Relaxed structures: KPt2Se3

In KPt2Se3, one Pt atom in 8 (6-fold site) was replaced by Cu, Ir or Au. All runs used one cell of 24 atoms, in which the atoms and the lattice relaxed.

KPt2Se3 (R-3m), relaxed in PBE (GPAW):
{"group": "R-3m", "cell": {"a": 7.53, "c": 19.7}, "sites": [["K", "6c", 0, 0, 0.2004], ["Pt", "3a", 0, 0, 0], ["Pt", "9e", 0, 0.5, 0], ["Se", "18h", 0.0086, 0.5043, 0.2709]]}

Cu substituting for Pt (6-fold site) in KPt2Se3 (R-3m), 1 in 8, spin-polarized, relaxed in PBE (GPAW):
{"group": "R-3m", "cell": {"a": 7.516, "c": 39.313}, "sites": [["Cu", "3a", 0, 0, 0], ["K", "6c", 0, 0, 0.0998], ["K", "6c", 0, 0, 0.3999], ["Pt", "3b", 0, 0, 0.5], ["Pt", "9d", 0, 0.5, 0.5], ["Pt", "9e", 0, 0.5, 0], ["Se", "18h", 0.0085, 0.5043, 0.8648], ["Se", "18h", 0.0105, 0.5052, 0.3644]]}

Ir substituting for Pt (6-fold site) in KPt2Se3 (R-3m), 1 in 8, spin-polarized, relaxed in PBE (GPAW):
{"group": "R-3m", "cell": {"a": 7.525, "c": 39.263}, "sites": [["Ir", "3a", 0, 0, 0], ["K", "6c", 0, 0, 0.0996], ["K", "6c", 0, 0, 0.3996], ["Pt", "3b", 0, 0, 0.5], ["Pt", "9d", 0, 0.5, 0.5], ["Pt", "9e", 0, 0.5, 0], ["Se", "18h", 0.0059, 0.503, 0.3645], ["Se", "18h", 0.0087, 0.5043, 0.8647]]}

Au substituting for Pt (6-fold site) in KPt2Se3 (R-3m), 1 in 8, spin-polarized, relaxed in PBE (GPAW):
{"group": "R-3m", "cell": {"a": 7.601, "c": 38.877}, "sites": [["Au", "3a", 0, 0, 0], ["K", "6c", 0, 0, 0.0998], ["K", "6c", 0, 0, 0.4003], ["Pt", "3b", 0, 0, 0.5], ["Pt", "9d", 0, 0.5, 0.5], ["Pt", "9e", 0, 0.5, 0], ["Se", "18h", 0.0095, 0.5047, 0.8644], ["Se", "18h", 0.0241, 0.512, 0.3655]]}
